Relaxed structures: Hg4ZnSeTe4

In Hg4ZnSeTe4, every Zn atom was replaced by Be, Mg or Cd. Each began in the structure of Hg4ZnSeTe4, and the atoms and the lattice relaxed within its symmetry.

Hg4CdSeTe4 (R3m), held on the lattice of Hg4ZnSeTe4, relaxed in PBEsol (Quantum ESPRESSO):
{"group": "R3m", "cell": {"a": 4.498, "c": 55.118}, "sites": [["Cd", "3a", 0, 0, 0.4], ["Hg", "3a", 0, 0, 0.2033], ["Hg", "3a", 0, 0, 0.597], ["Hg", "3a", 0, 0, 0.8012], ["Hg", "3a", 0, 0, 0.9984], ["Se", "3a", 0, 0, 0.5493], ["Te", "3a", 0, 0, 0.1524], ["Te", "3a", 0, 0, 0.3496], ["Te", "3a", 0, 0, 0.7507], ["Te", "3a", 0, 0, 0.9481]]}
